Computed properties of NbHfSTe3 (P3m1)

This crystal was modelled from MoReSTe3 (P3m1; itself made from MoTe2 by substitution) by replacing Mo by Nb, then replacing Re by Hf.

Method
We optimised the atoms and lattice with plane-wave r2SCAN+rVV10 in VASP, keeping the symmetry. We then ran LDA (GPAW) on the result. For comparison we relaxed it with rev-vdW-DF2 (VASP).

Computing times, on virtual CPUs of a shared Intel Xeon server
Method | k-points | One run
r2SCAN+rVV10 (VASP) | 12×12×3 | not given
rev-vdW-DF2 (VASP) | 12×12×3 | not given
LDA (GPAW) | 12×12×3 | 1.8 min on 2 CPUs
LAK (VASP) | 12×12×3 | not given
One run is the wall time to compute the 6-atom cell from scratch, at fixed geometry with those k-points, plus any analysis of its bands, orbitals and charges, which differs between methods.

The formation energy's elemental references include the S8 molecule. The density of states is a broadened average over interpolated bands, and can be 20% or more from the value at the Fermi level itself.

Properties
Property | Method and value
Formation energy (eV/atom) | r2SCAN+rVV10 gives −0.877, rev-vdW-DF2 gives −0.765
Volume per atom (Å³) | r2SCAN+rVV10 gives 26.95, rev-vdW-DF2 gives 26.27
Density of states at E_F (states/eV per atom) | r2SCAN+rVV10 gives 0.51, rev-vdW-DF2 gives 0.64, LDA gives 0.64

It has no band gap in r2SCAN+rVV10, and the states at the Fermi level are mainly Nb d and Te p.

Structure
data_NbHfSTe3
_symmetry_space_group_name_H-M 'P3m1'
_symmetry_Int_Tables_number 156
_cell_length_a 3.7
_cell_length_b 3.7
_cell_length_c 13.639
_cell_angle_alpha 90
_cell_angle_beta 90
_cell_angle_gamma 120
loop_
_atom_site_label
_atom_site_fract_x
_atom_site_fract_y
_atom_site_fract_z
S1 0.6667 0.3333 0.3742
Nb1 0.6667 0.3333 0.7416
Te1 0.3333 0.6667 0.608
Te2 0.6667 0.3333 0.1285
Te3 0.3333 0.6667 0.875
Hf1 0.3333 0.6667 0.2727